Crystal record: Mo2IrRh (P4/mmm)

The starting structure is a calculated one from the Alexandria database (agm005612221).

How was it computed?
Structure relaxed by r2SCAN in our DFT code. Relaxed separately: PBEsol (our DFT code).

Computing times, on virtual CPUs of a shared AMD EPYC server
Method | k-points | One run
r2SCAN (our DFT code) | 10×10×9 | 23 s on 1 CPU
PBEsol (our DFT code) | 10×10×9 | 12 s on 1 CPU
MS2 (GPAW) | 10×10×9 | not given
HSE06 (our DFT code) | 8×8×7 | 47 s on 2 CPUs
RPA@r2SCAN (VASP) | n/a | not given
One run is the wall time to compute the 4-atom cell from scratch, at fixed geometry with those k-points, plus any analysis of its bands, orbitals and charges, which differs between methods. The RPA's time for a cell covers about twenty starts of its program, on the primitive cell and several k-meshes, which count as one run.

The plasma energy is the unscreened one, from the bands' slopes on the Fermi surface, which was sampled on a fine grid of its own, and not on the k-mesh. It is not the plasmon's energy, which is shifted by transitions between bands. Among metals that have been measured, Drude fits to optical data mostly come within 10% of such values for simple and noble metals. They are up to about 40% lower for transition metals and their compounds, and lower still for strongly correlated ones. The mean over directions is a root mean square. Spin-orbit coupling can matter with Ir: in tests on metals with 5d elements, it lowered the plasma energy by 5% typically and 17% at most. The resistivity is only the part that phonons cause in a perfect, ordered crystal, by the Boltzmann equation with harmonic phonons and no thermal expansion. In tests, half of 74 compounds measured 1.1 to 2 times r2SCAN's value, or 1.2 to 2.1 times PBEsol's, in part from their defects. A quarter measured more, carbides often several times as much, and a few about a third less than was computed. Spin-orbit coupling is left out, and can matter with Ir: in tests with Ta, W, Re, Ir and Pt, leaving it out put the resistivity 4 to 36% low. The mean over directions is the inverse of the mean conductivity, and is near a polycrystal's value.

Where are the atoms?
The crystal is tetragonal (P4/mmm). Its primitive cell in JSON:
{"lattice_angstrom": [[3.877, 0.0, 0.0], [0.0, 3.877, 0.0], [0.0, 0.0, 3.8894]], "species": ["Mo", "Mo", "Rh", "Ir"], "fractional": [[0.0, 0.5, 0.5], [0.5, 0.0, 0.5], [0.0, 0.0, 0.0], [0.5, 0.5, 0.0]]}

What does the calculation predict?
Formation energy (eV/atom): r2SCAN gives −0.258, PBEsol gives −0.263
Volume per atom (Å³): r2SCAN gives 14.62, PBEsol gives 14.39
Resistivity from phonons at 300 K (mean over directions), in μΩ cm: r2SCAN gives 7.3, PBEsol gives 6.7
Drude plasma energy (mean over directions), in eV: r2SCAN gives 7.38, PBEsol gives 7.38

It has no band gap in r2SCAN. It has none in HSE06 either.

What is known of its stability?
At 0 K, r2SCAN finds no imaginary vibration in a supercell of 192 atoms. The RPA's numerical error is about 5 meV per atom in a crystal with a clear gap and 15 in one without, or at times three times that, so it doesn't resolve smaller differences. In RPA@r2SCAN (VASP), at the r2SCAN geometry, this crystal's formation energy from the elements is −0.260 eV/atom.